CdMg4SSe4 (I-4m2)

CdMg4SSe4 was built from CdHg4SSe4 (I-4m2; itself made from CdHg4Se5 by substitution) by replacing Hg by Mg.

Method
The DFT code relaxed the cell in r2SCAN, with the DFT code's soft PAW datasets, plane waves to 500 eV, Gaussian smearing of 0.1 eV. A copy was also relaxed with the hybrid HSE06 and PBEsol.

Computing times, on virtual CPUs of a shared Intel Xeon server
Method | k-points | One run
r2SCAN | 7×7×7 | 3.9 min on 2 CPUs
PBEsol | 7×7×7 | 3.9 min on 1 CPU
HISS | 7×7×7 | 2.4 min on 16 CPUs
HSE06 | 7×7×7 | 2.4 min on 16 CPUs
One run is the wall time to compute the 10-atom cell from scratch, at fixed geometry with those k-points, plus any analysis of its bands, orbitals and charges, which differs between methods.

The formation energy's elemental references include the S8 molecule.

Properties
Property | Method and value
Band gap (eV) | r2SCAN gives 2.65, HSE06 gives 3.00, PBEsol gives 1.96
Formation energy (eV/atom) | r2SCAN gives −1.359, HSE06 gives −1.309, PBEsol gives −1.120
Volume per atom (Å³) | r2SCAN gives 26.01, HSE06 gives 26.09, PBEsol gives 25.77
Bulk modulus (GPa) | PBEsol gives 50

In r2SCAN the gap is direct; the valence edge is mainly Se p; the conduction edge is mainly Mg s, Cd s and Se s.

Stability
At 0 K, r2SCAN finds no imaginary vibration at the zone centre.

Structure
The crystal is tetragonal (I-4m2). Its primitive cell in JSON:
{"lattice_angstrom": [[0.0, -4.1997, 0.0], [-4.1997, 0.0, 0.0], [2.0998, -2.0998, -14.7482]], "species": ["S", "Se", "Se", "Se", "Se", "Cd", "Mg", "Mg", "Mg", "Mg"], "fractional": [[0.25, 0.25, 0.5], [0.655, 0.845, 0.6901], [0.0545, 0.4455, 0.891], [0.4455, 0.0545, 0.109], [0.845, 0.655, 0.3099], [0.5, 0.5, 0.0], [0.8954, 0.1046, 0.2091], [0.2948, 0.7052, 0.4103], [0.7052, 0.2948, 0.5897], [0.1046, 0.8954, 0.7909]]}